Relaxed structures: Ta2AlC

The amount of Mn in Ta2AlC was varied, by putting it in place of one Al atom in cells of 32 and 16 atoms. In each cell the atoms and the lattice relaxed.

Ta2AlC (P63/mmc), relaxed in PBEsol:
{"group": "P6_3/mmc", "cell": {"a": 3.067, "c": 13.858}, "sites": [["Al", "2c", "1/3", "2/3", 0.25], ["C", "2a", 0, 0, 0], ["Ta", "4f", "1/3", "2/3", 0.59]]}

Mn substituting for Al in Ta2AlC (P63/mmc), 12.5% Mn, spin-polarized, relaxed in PBEsol:
{"group": "P-6m2", "cell": {"a": 6.133, "c": 13.871}, "sites": [["Al", "1f", "2/3", "1/3", 0.5], ["Al", "3j", 0.0012, 0.5006, 0], ["Al", "3k", 0.1662, 0.3325, 0.5], ["C", "2h", "1/3", "2/3", 0.2495], ["C", "6n", 0.3344, 0.1672, 0.2499], ["Mn", "1a", 0, 0, 0], ["Ta", "2g", 0, 0, 0.339], ["Ta", "2i", "2/3", "1/3", 0.1611], ["Ta", "6n", 0.0002, 0.5001, 0.3398], ["Ta", "6n", 0.1661, 0.3321, 0.1606]]}

Mn substituting for Al in Ta2AlC (P63/mmc), 12.5% Mn, spin-polarized, relaxed in r2SCAN (doubtful):
{"group": "P-6m2", "cell": {"a": 6.148, "c": 14.007}, "sites": [["Al", "1f", "2/3", "1/3", 0.5], ["Al", "3j", 0.0039, 0.502, 0], ["Al", "3k", 0.1663, 0.3326, 0.5], ["C", "2h", "1/3", "2/3", 0.2507], ["C", "6n", 0.3344, 0.1672, 0.2506], ["Mn", "1a", 0, 0, 0], ["Ta", "2g", 0, 0, 0.3401], ["Ta", "2i", "2/3", "1/3", 0.1608], ["Ta", "6n", 0.1667, 0.3333, 0.1616], ["Ta", "6n", 0.5001, 0.0002, 0.3408]]}

Mn substituting for Al in Ta2AlC (P63/mmc), 25% Mn, relaxed in PBEsol:
16
Lattice="3.0571 0 0 -1.5286 2.6476 0 0 0 27.2938" pbc="T T T"
C 0 0 0.189
Ta 1.529 0.883 1.475
Mn 0 1.765 3.412
Ta 1.529 0.883 5.349
C 0 0 6.634
Ta 0 1.765 7.898
Al 1.529 0.883 10.114
Ta 0 1.765 12.337
C 0 0 13.585
Ta 1.529 0.883 14.833
Al 0 1.765 17.059
Ta 1.529 0.883 19.284
C 0 0 20.533
Ta 0 1.765 21.78
Al 1.529 0.883 24.004
Ta 0 1.765 26.219

Mn substituting for Al in Ta2AlC (P63/mmc), 25% Mn, relaxed in r2SCAN:
16
Lattice="3.0682 0 0 -1.5341 2.6572 0 0 0 27.4245" pbc="T T T"
C 0 0 0.188
Ta 1.534 0.886 1.484
Mn 0 1.771 3.428
Ta 1.534 0.886 5.372
C 0 0 6.668
Ta 0 1.771 7.944
Al 1.534 0.886 10.163
Ta 0 1.771 12.393
C 0 0 13.65
Ta 1.534 0.886 14.908
Al 0 1.771 17.14
Ta 1.534 0.886 19.372
C 0 0 20.63
Ta 0 1.771 21.888
Al 1.534 0.886 24.117
Ta 0 1.771 26.336
